Computed properties of ZnHfTa2O8 (P2)

This crystal was built from MgHfTa2O8 (P2; itself made from LuTaO4 by substitution) by replacing Mg by Zn.

Method
We optimised the atoms and lattice with plane-wave PBE in VASP, keeping the symmetry. We then ran the hybrid HSE06@PBE (GPAW) on the result. For comparison we relaxed it with the machine-learned potential MACE-MPA-0.

Computing times, on virtual CPUs of a shared server
Method | k-points | One run
PBE (VASP) | 6×5×5 | not given
TPSS (VASP) | 6×5×5 | not given
HSE06@PBE (GPAW) | 3×3×3 | 3.2 min on 4 CPUs
MACE-MPA-0 | n/a | under 1 s on 1 CPU
One run is the wall time to compute the 12-atom cell from scratch, at fixed geometry with those k-points, plus any analysis of its bands, orbitals and charges, which differs between methods.

The HSE06@PBE k-mesh misses a band edge, which was reached by a step of 0.18 eV along the PBE bands.

Structure
data_ZnHfTa2O8
_symmetry_space_group_name_H-M 'P2'
_symmetry_Int_Tables_number 3
_cell_length_a 4.817
_cell_length_b 5.799
_cell_length_c 5.123
_cell_angle_alpha 90
_cell_angle_beta 90.97
_cell_angle_gamma 90
loop_
_atom_site_label
_atom_site_fract_x
_atom_site_fract_y
_atom_site_fract_z
O1 0.2756 0.3872 0.3224
O2 0.712 0.6073 0.183
O3 0.2338 0.8845 0.3475
O4 0.7611 0.1265 0.1628
Zn1 0 0.8109 0
Hf1 0 0.1653 0.5
Ta1 0.5 0.3321 0
Ta2 0.5 0.6806 0.5

Hf has 6 O at 2.07 to 2.14 Å; Ta has 6 O at 1.90 to 2.20 Å; Zn has 6 O at 2.06 to 2.32 Å.

Properties
Property | Method and value
Band gap (eV) | PBE gives 3.67, HSE06@PBE gives 5.55
Formation energy (eV/atom) | PBE gives −2.799
Volume per atom (Å³) | PBE gives 11.92, MACE-MPA-0 gives 11.96
Bulk modulus (GPa) | MACE-MPA-0 gives 160
Harmonic-mean electron mass (m_e) | PBE gives 1.458

In PBE the gap is indirect; the valence edge is mainly O p.

Stability
At 0 K, MACE-MPA-0 finds no imaginary vibration in a supercell of 48 atoms.